TiNb2Mo4 (Fmm2)

The starting structure is that of Mo (Im-3m), with 2/7 of the Mo replaced by Nb and 1/7 of the Mo replaced by Ti in one ordered arrangement.

How was it computed?
The geometry is from PBEsol (420 eV cutoff) under symmetry constraints. Values from the machine-learned potential PET-OMAD-S follow a separate relaxation.

Computing times, on virtual CPUs of a shared Intel Xeon (Granite Rapids) server
Method | k-points | One run
PBEsol | 15×15×3 | 3.4 min on 2 CPUs
r2SCAN | 15×15×3 | 5 min on 1 CPU
PET-OMAD-S | n/a | under 1 s on 1 CPU
One run is the wall time to compute the 7-atom cell from scratch, at fixed geometry with those k-points, plus any analysis of its bands, orbitals and charges, which differs between methods.

The density of states is a broadened average over interpolated bands, and can be 20% or more from the value at the Fermi level itself.

Where are the atoms?
data_TiNb2Mo4
_symmetry_space_group_name_H-M 'Fmm2'
_symmetry_Int_Tables_number 42
_cell_length_a 3.167
_cell_length_b 4.516
_cell_length_c 31.272
_cell_angle_alpha 90
_cell_angle_beta 90
_cell_angle_gamma 90
loop_
_atom_site_label
_atom_site_fract_x
_atom_site_fract_y
_atom_site_fract_z
Ti1 0 0 0.4312
Nb1 0 0 0.5719
Nb2 0 0 0.8556
Mo1 0 0 0.9997
Mo2 0 0 0.1448
Mo3 0 0 0.7139
Mo4 0 0 0.283

What does the calculation predict?
Property | Method and value
Formation energy (eV/atom) | PBEsol gives −0.049, PET-OMAD-S gives −0.032
Volume per atom (Å³) | PBEsol gives 15.97, PET-OMAD-S gives 15.97
Bulk modulus (GPa) | PET-OMAD-S gives 192
Density of states at E_F (states/eV per atom) | PBEsol gives 0.86

It has no band gap in PBEsol, and the states at the Fermi level are mainly Mo d, Ti d and Nb d.

What is known of its stability?
At 0 K, PET-OMAD-S finds no imaginary vibration in a supercell of 28 atoms.